Relaxed structures: HfGeSi2O8

Biaxial strain was applied to HfGeSi2O8 in the (010) plane. Positive strain is tensile. Indices refer to the conventional cell of the ordered crystal (Pm). The atoms and the rest of the lattice relaxed, so that the only stress is the imposed one.

HfGeSi2O8 (Pm), -1.5% biaxial strain in the (010) plane, relaxed in PBEsol (Quantum ESPRESSO):
{"group": "Pm", "cell": {"a": 4.319, "b": 2.9, "c": 8.791, "beta": 90.01}, "sites": [["Ge", "1a", 0.9999, 0, 0.5212], ["Hf", "1b", 0.4979, 0.5, 0.2431], ["O", "1a", 0.2687, 0, 0.1291], ["O", "1a", 0.3205, 0, 0.6653], ["O", "1a", 0.6955, 0, 0.8468], ["O", "1a", 0.7173, 0, 0.3571], ["O", "1b", 0.192, 0.5, 0.4238], ["O", "1b", 0.1988, 0.5, 0.89], ["O", "1b", 0.7923, 0.5, 0.6166], ["O", "1b", 0.8172, 0.5, 0.0699], ["Si", "1a", 0.9992, 0, 0.9806], ["Si", "1b", 0.5006, 0.5, 0.7564]]}

HfGeSi2O8 (Pm), +1.5% biaxial strain in the (010) plane, relaxed in PBEsol (Quantum ESPRESSO):
{"group": "Pm", "cell": {"a": 4.451, "b": 2.845, "c": 9.059, "beta": 90.01}, "sites": [["Ge", "1a", 0.0018, 0, 0.5209], ["Hf", "1b", 0.499, 0.5, 0.2425], ["O", "1a", 0.2684, 0, 0.1292], ["O", "1a", 0.3241, 0, 0.6666], ["O", "1a", 0.6916, 0, 0.8464], ["O", "1a", 0.7164, 0, 0.356], ["O", "1b", 0.1926, 0.5, 0.4236], ["O", "1b", 0.1935, 0.5, 0.8911], ["O", "1b", 0.7969, 0.5, 0.616], ["O", "1b", 0.8168, 0.5, 0.0696], ["Si", "1a", 0.9986, 0, 0.9811], ["Si", "1b", 0.5003, 0.5, 0.7571]]}

HfGeSi2O8 (Pm), +3% biaxial strain in the (010) plane, relaxed in PBEsol (Quantum ESPRESSO):
{"group": "Pm", "cell": {"a": 4.517, "b": 2.822, "c": 9.193, "beta": 90.01}, "sites": [["Ge", "1a", 0.0026, 0, 0.5206], ["Hf", "1b", 0.4996, 0.5, 0.2419], ["O", "1a", 0.2686, 0, 0.1294], ["O", "1a", 0.3264, 0, 0.6677], ["O", "1a", 0.6892, 0, 0.8461], ["O", "1a", 0.7152, 0, 0.3548], ["O", "1b", 0.1903, 0.5, 0.8921], ["O", "1b", 0.1923, 0.5, 0.4236], ["O", "1b", 0.7999, 0.5, 0.6151], ["O", "1b", 0.8171, 0.5, 0.0693], ["Si", "1a", 0.9988, 0, 0.9818], ["Si", "1b", 0.5, 0.5, 0.7577]]}

HfGeSi2O8 (Pm), +3% biaxial strain in the (010) plane, other dimensions held, relaxed in PBEsol (Quantum ESPRESSO):
{"group": "Pm", "cell": {"a": 4.517, "b": 2.871, "c": 9.193, "beta": 90.01}, "sites": [["Ge", "1a", 0.0019, 0, 0.5209], ["Hf", "1b", 0.4993, 0.5, 0.2416], ["O", "1a", 0.2702, 0, 0.1294], ["O", "1a", 0.3263, 0, 0.6678], ["O", "1a", 0.6915, 0, 0.8462], ["O", "1a", 0.711, 0, 0.3543], ["O", "1b", 0.1887, 0.5, 0.4236], ["O", "1b", 0.1931, 0.5, 0.892], ["O", "1b", 0.7985, 0.5, 0.6153], ["O", "1b", 0.819, 0.5, 0.0694], ["Si", "1a", 0.9999, 0, 0.9818], ["Si", "1b", 0.5005, 0.5, 0.7577]]}
